Crystal record: V4MnAl (P4/mmm)

The starting structure is a calculated one from the Open Quantum Materials Database.

Method
Our DFT code relaxed the cell in r2SCAN, with our DFT code's soft PAW datasets, plane waves to 500 eV, Gaussian smearing of 0.1 eV. That geometry also served for the hybrid HSE06 (our DFT code). A copy was also relaxed with PBEsol (our DFT code) and the machine-learned potential PET-OMat-S.

Computing times, on virtual CPUs of a shared AMD EPYC server
Method | k-points | One run
r2SCAN (our DFT code) | 13×13×4 | 38 s on 1 CPU
r2SCAN (VASP) | 13×13×4 | not given
PBEsol (our DFT code) | 13×13×4 | 22 s on 1 CPU
MS-B86bl (VASP) | 13×13×4 | not given
r2SCAN+rVV10 (our DFT code) | 13×13×4 | 29 s on 1 CPU
HSE06 (our DFT code) | 12×12×4 | 53 s on 6 CPUs
HSEsol (our DFT code) | 12×12×4 | 39 s on 6 CPUs
PET-OMat-S | n/a | under 1 s on 1 CPU
PBEsol+DMFT (w2dynamics) | 12×12×4 | not given
One run is the wall time to compute the 6-atom cell from scratch, at fixed geometry with those k-points, plus any analysis of its bands, orbitals and charges, which differs between methods. DMFT's k-points and times are for primitive cells, which can have fewer atoms, and one run covers its bands and all the iterations of its loop.

The properties listed below are for a state with no moment on Mn. The formation energy's elemental references include antiferromagnetic fcc Mn. HSE06 tends to make a metal's bands too wide and its moments too large, so a GGA is often nearer to measurement. The density of states is a broadened average over interpolated bands, and can be 20% or more from the value at the Fermi level itself.

Structure
The crystal is tetragonal (P4/mmm). Its primitive cell in extended XYZ format, in Å:
6
Lattice="2.9711 0 0 0 2.9711 0 0 0 8.8552" pbc="T T T"
Al 1.486 1.486 4.428
V 0 0 2.818
V 0 0 6.037
V 1.486 1.486 1.411
V 1.486 1.486 7.445
Mn 0 0 0

Stability
At 0 K, PBEsol finds no imaginary vibration at the zone centre.

Properties
Property | Method and value
Formation energy (eV/atom) | r2SCAN gives −0.077, PBEsol gives −0.121, PET-OMat-S gives −0.137
Volume per atom (Å³) | r2SCAN gives 13.03, PBEsol gives 12.81, PET-OMat-S gives 13.27
Bulk modulus (GPa) | PBEsol gives 193, PET-OMat-S gives 172
Density of states at E_F (states/eV per atom) | r2SCAN gives 1.05, HSE06 gives 0.65, PBEsol gives 1.12
Shear modulus (GPa) | PBEsol gives 65, PET-OMat-S gives 59
Debye temperature from elasticity (K) | PBEsol gives 465, PET-OMat-S gives 444
Highest phonon at Γ (cm⁻¹) | PBEsol gives 347, PET-OMat-S gives 337

It has no band gap in r2SCAN, and the states at the Fermi level are mainly V d. It has none in HSE06 or HSEsol either. Dynamical mean-field theory (PBEsol+DMFT in w2dynamics; U = 6 eV and J = 0.76 eV on Mn d; U = 4.9 eV and J = 0.64 eV on V d) describes the paramagnet at 600 K. Such results depend on U and J. The paramagnet is a Fermi liquid. It has a mass enhancement of 1.4 and no large unscreened d moment.